LaPdPtGe2 (F222)

This crystal was modelled from CaPdPtGe2 (I-4m2) by replacing Ca by La, then rearranging the Pd and Pt atoms into a pattern of space group F222.

How was it computed?
r2SCAN: meta-GGA DFT (our DFT code), gave the structure
HSE06: hybrid DFT (our DFT code), at the r2SCAN geometry
PBEsol: plane-wave DFT (our DFT code), relaxed for itself

Computing times, on virtual CPUs of a shared Intel Xeon server
Method | k-points | One run
r2SCAN (our DFT code) | 6×6×6 | 2.3 min on 6 CPUs
r2SCAN (VASP) | 6×6×6 | not given
PBEsol (our DFT code) | 6×6×6 | 2.9 min on 4 CPUs
HSE06 (our DFT code) | 6×6×6 | 6.5 min on 16 CPUs
One run is the wall time to compute the 15-atom cell from scratch, at fixed geometry with those k-points, plus any analysis of its bands, orbitals and charges, which differs between methods.

A machine-learned potential finds that this structure, once disturbed, distorts and gains at least 10 meV per atom. HSE06 tends to make a metal's bands too wide and its moments too large, so a GGA is often nearer to measurement. The density of states is a broadened average over interpolated bands, and can be 20% or more from the value at the Fermi level itself.

Where are the atoms?
data_LaPdPtGe2
_symmetry_space_group_name_H-M 'F222'
_symmetry_Int_Tables_number 22
_cell_length_a 6.203
_cell_length_b 10.107
_cell_length_c 18.717
_cell_angle_alpha 90
_cell_angle_beta 90
_cell_angle_gamma 90
loop_
_atom_site_label
_atom_site_fract_x
_atom_site_fract_y
_atom_site_fract_z
La1 0 0 0.3334
La2 0 0 0
Ge1 0.0017 0.1259 0.8334
Ge2 0 0.3744 0
Pd1 0.25 0.25 0.0847
Pt1 0.25 0.25 0.75
Pt2 0.25 0.25 0.5816
Pd2 0.25 0.25 0.25

What is known of its stability?
At 0 K, the machine-learned potential MACE-MPA-0 finds a vibration that is very soft or unstable. In r2SCAN another ordering, of space group C2, lies 4 meV/atom lower.

What does the calculation predict?
Formation energy (eV/atom): r2SCAN gives −0.922, PBEsol gives −0.899
Volume per atom (Å³): r2SCAN gives 19.56, PBEsol gives 19.05
Density of states within 0.4 eV of E_F (states/eV per atom): r2SCAN gives 0.57, HSE06 gives 0.46, PBEsol gives 0.62

It has no band gap in r2SCAN. It has none in HSE06 either.